Relaxed structures: TiFe4Zn

Biaxial strain was applied to TiFe4Zn in the (110) plane. Positive strain is tensile. The atoms and the rest of the lattice relaxed, so that the only stress is the imposed one.

TiFe4Zn (F-43m), -0.8% biaxial strain in the (110) plane, spin-polarized, relaxed in PBEsol (VASP) (doubtful):
{"group": "Imm2", "cell": {"a": 4.62, "b": 4.685, "c": 6.534}, "sites": [["Fe", "4c", 0.2485, 0, 0.6243], ["Fe", "4d", 0, 0.2483, 0.3758], ["Ti", "2a", 0, 0, 0.9997], ["Zn", "2b", 0, 0.5, 0.7502]]}

TiFe4Zn (F-43m), +0.8% biaxial strain in the (110) plane, spin-polarized, relaxed in PBEsol (VASP) (doubtful):
{"group": "Imm2", "cell": {"a": 4.631, "b": 4.695, "c": 6.639}, "sites": [["Fe", "4c", 0.2485, 0, 0.3759], ["Fe", "4d", 0, 0.2482, 0.6241], ["Ti", "2a", 0, 0, 0.0003], ["Zn", "2b", 0, 0.5, 0.2497]]}

TiFe4Zn (F-43m), +1.6% biaxial strain in the (110) plane, spin-polarized, relaxed in PBEsol (VASP) (doubtful):
{"group": "Imm2", "cell": {"a": 4.606, "b": 4.732, "c": 6.692}, "sites": [["Fe", "4c", 0.2486, 0, 0.3759], ["Fe", "4d", 0, 0.2481, 0.624], ["Ti", "2a", 0, 0, 0.0007], ["Zn", "2b", 0, 0.5, 0.2494]]}

TiFe4Zn (F-43m), +1.6% biaxial strain in the (110) plane, other dimensions held, spin-polarized, relaxed in PBEsol (VASP) (doubtful):
{"group": "Imm2", "cell": {"a": 4.657, "b": 4.732, "c": 6.692}, "sites": [["Fe", "4c", 0.2484, 0, 0.3759], ["Fe", "4d", 0, 0.2481, 0.6241], ["Ti", "2a", 0, 0, 0.0004], ["Zn", "2b", 0, 0.5, 0.2496]]}
